Monoclinic HfMoO4 from first principles

This crystal was modelled from HfWO4 (P21; itself made from HfO2 by substitution) by replacing W by Mo.

Method
Structure relaxed by r2SCAN in the program VASP. Relaxed separately: PBE (VASP) and the machine-learned potential PET-OMat-S.

Computing times, on virtual CPUs of a shared server
Method | k-points | One run
r2SCAN (VASP) | 7×7×7 | not given
r2SCAN (GPAW) | 7×7×7 | 11 min on 8 CPUs
PBE (VASP) | 7×7×7 | not given
TPSS (VASP) | 7×7×7 | not given
PET-OMat-S | n/a | under 1 s on 1 CPU
One run is the wall time to compute the 12-atom cell from scratch, at fixed geometry with those k-points, plus any analysis of its bands, orbitals and charges, which differs between methods.

The density of states is a broadened average over interpolated bands, and can be 20% or more from the value at the Fermi level itself.

Structure
data_HfMoO4
_symmetry_space_group_name_H-M 'P21'
_symmetry_Int_Tables_number 4
_cell_length_a 5.028
_cell_length_b 5.041
_cell_length_c 5.257
_cell_angle_alpha 90
_cell_angle_beta 101.48
_cell_angle_gamma 90
loop_
_atom_site_label
_atom_site_fract_x
_atom_site_fract_y
_atom_site_fract_z
O1 0.5537 0.2442 0.2622
O2 0.4384 0.7537 0.2328
O3 0.0493 0.3207 0.096
O4 0.0669 0.1775 0.6096
Hf1 0.2782 0.4556 0.4528
Mo1 0.2793 0.0484 0.9572

Properties
Property | r2SCAN | PBE | PET-OMat-S
Formation energy (eV/atom) | −2.846 | −2.566 | n/a
Volume per atom (Å³) | 10.88 | 11.10 | 11.50
Bulk modulus (GPa) | n/a | n/a | 215
Density of states within 0.4 eV of E_F (states/eV per atom) | 0.37 | 0.42 | n/a

It has no band gap in r2SCAN, and the states at the Fermi level are mainly Mo d.

Stability
At 0 K, PET-OMat-S finds no imaginary vibration at the zone centre.